Computed properties of IrAgCu3 (Cm)

IrAgCu3 was built from PtAgCu3 (R3m; itself made from Cu by substitution) by replacing Pt by Ir.

Method
Structure relaxed by r2SCAN in our DFT code. Relaxed separately: the hybrid HSE06 (our DFT code) and PBEsol (our DFT code).

Computing times, on virtual CPUs of a shared AMD EPYC server
Method | k-points | One run
r2SCAN (our DFT code) | 17×17×4 | 3.5 min on 1 CPU
PBEsol (our DFT code) | 17×17×4 | 2.1 min on 1 CPU
r2SCAN+rVV10 (VASP) | 17×17×4 | not given
HSE06 (our DFT code) | 14×14×3 | 85 s on 6 CPUs
HSE12s (our DFT code) | 14×14×3 | 1.7 min on 6 CPUs
One run is the wall time to compute the 5-atom cell from scratch, at fixed geometry with those k-points, plus any analysis of its bands, orbitals and charges, which differs between methods.

To within 0.02 Å, the relaxed crystal has the higher symmetry R3m. In a test of crystals so near a higher symmetry, about one in twenty had stopped over 1 meV per atom short of its minimum. HSE06 tends to make a metal's bands too wide and its moments too large, so a GGA is often nearer to measurement. The density of states is a broadened average over interpolated bands, and can be 20% or more from the value at the Fermi level itself.

Structure
The crystal is monoclinic (Cm). Its primitive cell in POSCAR format:
IrAgCu3
1.0
1.3396 -2.3211 -0.0021
2.6799 0.0001 -0.0021
-1.3322 0.7693 10.7184
Cu Ag Ir
3 1 1
Direct
0.001 0.001 0.0031
0.2026 0.2026 0.6077
0.3954 0.3954 0.1864
0.7994 0.7994 0.398
0.6016 0.6016 0.8049

Properties
Property | Method and value
Formation energy (eV/atom) | r2SCAN gives 0.109, HSE06 gives 0.105, PBEsol gives 0.108
Volume per atom (Å³) | r2SCAN gives 13.33, HSE06 gives 13.60, PBEsol gives 13.11
Bulk modulus (GPa) | HSE06 gives 156, PBEsol gives 189
Density of states at E_F (states/eV per atom) | r2SCAN gives 0.50, HSE06 gives 0.35, PBEsol gives 0.52
Shear modulus (GPa) | HSE06 gives 63, PBEsol gives 72
Debye temperature from elasticity (K) | HSE06 gives 320, PBEsol gives 340

It has no band gap in r2SCAN. It has none in HSE06 or HSE12s either.

Stability
At 0 K, r2SCAN finds no imaginary vibration at the zone centre. In r2SCAN it is unstable against its elements.